Relaxed structures: GaAlAs2

Superlattices of GaAlAs2 and GaAlP2 were built with (0001) interfaces. Each has n planes of As and then n of P, and n was varied. Indices refer to the conventional cell of the ordered crystal (R3m). On the cubic axes of the simpler crystal in which Al and Ga aren't told apart, (0001) is of the type {111}. Each stands free: its atoms and lattice relaxed, so the two kinds of layer share one in-plane lattice. The two pure crystals are given unstrained, in the same structure.

GaAlAs2 (R3m), relaxed in PBE (VASP):
{"group": "R3m", "cell": {"a": 4.06, "c": 39.746}, "sites": [["Al", "3a", 0, 0, 0.0001], ["Al", "3a", 0, 0, 0.75], ["As", "3a", 0, 0, 0.1875], ["As", "3a", 0, 0, 0.4372], ["As", "3a", 0, 0, 0.6875], ["As", "3a", 0, 0, 0.9377], ["Ga", "3a", 0, 0, 0.25], ["Ga", "3a", 0, 0, 0.4999]]}

GaAlAsP (R3m), 2 + 2 superlattice, relaxed in PBE (VASP):
{"group": "R3m", "cell": {"a": 3.976, "c": 38.943}, "sites": [["Al", "3a", 0, 0, 0.25], ["Al", "3a", 0, 0, 0.9973], ["As", "3a", 0, 0, 0.061], ["As", "3a", 0, 0, 0.8136], ["Ga", "3a", 0, 0, 0.5026], ["Ga", "3a", 0, 0, 0.75], ["P", "3a", 0, 0, 0.3114], ["P", "3a", 0, 0, 0.5641]]}

GaAlAsP (R3m), 4 + 4 superlattice, relaxed in PBE (VASP):
{"group": "R3m", "cell": {"a": 3.975, "c": 77.896}, "sites": [["Al", "3a", 0, 0, 0.0026], ["Al", "3a", 0, 0, 0.3762], ["Al", "3a", 0, 0, 0.4975], ["Al", "3a", 0, 0, 0.8738], ["As", "3a", 0, 0, 0.2181], ["As", "3a", 0, 0, 0.5944], ["As", "3a", 0, 0, 0.8419], ["As", "3a", 0, 0, 0.9707], ["Ga", "3a", 0, 0, 0.1238], ["Ga", "3a", 0, 0, 0.25], ["Ga", "3a", 0, 0, 0.6262], ["Ga", "3a", 0, 0, 0.75], ["P", "3a", 0, 0, 0.0931], ["P", "3a", 0, 0, 0.3455], ["P", "3a", 0, 0, 0.467], ["P", "3a", 0, 0, 0.7192]]}
